Computed properties of Ba4SiF4 (C2/m)

This crystal was modelled from Ba4SiCl4 (C2/m) by replacing Cl by F.

PBEsol: plane-wave DFT (VASP), gave the structure
PET-MAD-S 1.6: machine-learned potential, relaxed for itself

Computing times, on virtual CPUs of a shared Intel Xeon server
Method | k-points | One run
PBEsol (VASP) | 7×7×7 | 3.3 min on 12 CPUs
r2SCAN (VASP) | 7×7×7 | 10 min on 8 CPUs
HSE06 (VASP) | 4×4×4 | 22 min on 16 CPUs
PET-MAD-S 1.6 | n/a | under 1 s on 1 CPU
One run is the wall time to compute the 9-atom cell from scratch, at fixed geometry with those k-points, plus any analysis of its bands, orbitals and charges, which differs between methods.

An atom moved by 0.9 Å as the cell relaxed, so its bonds may not be those that it was built with. A machine-learned potential finds that this structure, once disturbed, distorts and gains at least 56 meV per atom. The density of states is a broadened average over interpolated bands, and can be 20% or more from the value at the Fermi level itself.

data_Ba4SiF4
_symmetry_space_group_name_H-M 'C2/m'
_symmetry_Int_Tables_number 12
_cell_length_a 14.755
_cell_length_b 3.995
_cell_length_c 9.964
_cell_angle_alpha 90
_cell_angle_beta 121.14
_cell_angle_gamma 90
loop_
_atom_site_label
_atom_site_fract_x
_atom_site_fract_y
_atom_site_fract_z
Si1 0 0 0
F1 0.174 0 0.7734
F2 0.3326 0 0.6085
Ba1 0.2384 0 0.2965
Ba2 0.4614 0 0.2097

Method | Formation energy (eV/atom) | Volume per atom (Å³) | Bulk modulus (GPa) | Density of states at E_F (states/eV per atom)
PBEsol | −2.539 | 27.92 | n/a | 0.30
PET-MAD-S 1.6 | −2.763 | 29.38 | 31 | n/a

It has no band gap in PBEsol.

At 0 K, PET-MAD-S 1.6 finds no imaginary vibration in a supercell of 72 atoms.